Crystal record: Ta4VC5 (C2/m)

The starting structure is that of TaC (Fm-3m), with 1/5 of the Ta replaced by V in one ordered arrangement.

How was it computed?
The geometry is from r2SCAN (VASP, 520 eV cutoff) under symmetry constraints. Values from PBE (VASP) and the machine-learned potential MACE-MPA-0 follow a separate relaxation.

Computing times, on virtual CPUs of a shared server
Method | k-points | One run
r2SCAN (VASP) | 11×11×11 | not given
r2SCAN (GPAW) | 11×11×11 | 27 min on 8 CPUs
PBE (VASP) | 11×11×11 | not given
SCAN (VASP) | 11×11×11 | not given
MACE-MPA-0 | n/a | under 1 s on 1 CPU
One run is the wall time to compute the 10-atom cell from scratch, at fixed geometry with those k-points, plus any analysis of its bands, orbitals and charges, which differs between methods.

The density of states is a broadened average over interpolated bands, and can be 20% or more from the value at the Fermi level itself. The formation energy's elemental references include diamond-cubic C. The k-mesh alone can make changes of about 3% in the density of states, so its trend here is hardly resolved.

What does the calculation predict?
Property | r2SCAN | PBE | MACE-MPA-0
Formation energy (eV/atom) | −0.685 | −0.601 | −0.605
Volume per atom (Å³) | 10.81 | 10.88 | 10.82
Bulk modulus (GPa) | n/a | n/a | 344
Density of states at E_F (states/eV per atom) | 0.33 | 0.36 | n/a

It has no band gap in r2SCAN, and the states at the Fermi level are mainly V d and Ta d.

What is known of its stability?
At 0 K, MACE-MPA-0 finds no imaginary vibration in a supercell of 40 atoms.

Where are the atoms?
The crystal is monoclinic (C2/m). Its primitive cell in JSON:
{"lattice_angstrom": [[0.0, -3.1233, 0.0], [-5.19, 1.5616, -0.0061], [-1.4233, 1.5616, -6.6732]], "species": ["C", "C", "C", "C", "C", "V", "Ta", "Ta", "Ta", "Ta"], "fractional": [[0.5978, 0.7941, 0.4016], [0.4022, 0.2059, 0.5984], [0.1989, 0.6004, 0.7975], [0.0, 0.0, 0.0], [0.8011, 0.3996, 0.2025], [0.0, 0.5, 0.5], [0.4049, 0.6971, 0.1128], [0.2076, 0.1087, 0.3064], [0.7924, 0.8913, 0.6936], [0.5951, 0.3029, 0.8872]]}